Computed properties of PdTa2Te6 (C2/m)

The starting structure is a calculated one from the Alexandria database (agm002179925).

r2SCAN+rVV10: meta-GGA DFT (our DFT code), gave the structure
HSE06: hybrid DFT (our DFT code), at the r2SCAN+rVV10 geometry
rVV10: plane-wave DFT (our DFT code), relaxed for itself

Computing times, on virtual CPUs of a shared AMD EPYC server
Method | k-points | One run
r2SCAN+rVV10 (our DFT code) | 9×9×9 | 2.7 min on 4 CPUs
r2SCAN+rVV10 (VASP) | 9×9×9 | not given
rVV10 (our DFT code) | 9×9×9 | 2.1 min on 2 CPUs
r2SCAN (our DFT code) | 9×9×9 | 68 s on 4 CPUs
HSE06 (our DFT code) | 9×9×9 | 2.2 min on 16 CPUs
One run is the wall time to compute the 9-atom cell from scratch, at fixed geometry with those k-points, plus any analysis of its bands, orbitals and charges, which differs between methods.

HSE06 tends to make a metal's bands too wide and its moments too large, so a GGA is often nearer to measurement. The density of states is a broadened average over interpolated bands, and can be 20% or more from the value at the Fermi level itself.

Property | Method and value
Formation energy (eV/atom) | r2SCAN+rVV10 gives −0.387, rVV10 gives −0.260
Volume per atom (Å³) | r2SCAN+rVV10 gives 27.55, rVV10 gives 28.48
Density of states at E_F (states/eV per atom) | r2SCAN+rVV10 gives 0.25, HSE06 gives 0.16, rVV10 gives 0.29

It has no band gap in r2SCAN+rVV10, and the states at the Fermi level are mainly Ta d and Te p. It has none in HSE06 either.

The crystal is monoclinic (C2/m). Its primitive cell in POSCAR format:
PdTa2Te6
1.0
0 -3.6027 0
-6.8418 1.8014 -0.1482
-1.5147 1.8014 -10.0938
Pd Te Ta
1 6 2
Direct
0 0 0
0.998 0.231 0.765
0.002 0.769 0.235
0.7853 0.6939 0.8767
0.2147 0.3061 0.1233
0.662 0.784 0.5401
0.338 0.216 0.4599
0.6747 0.0625 0.2868
0.3253 0.9375 0.7132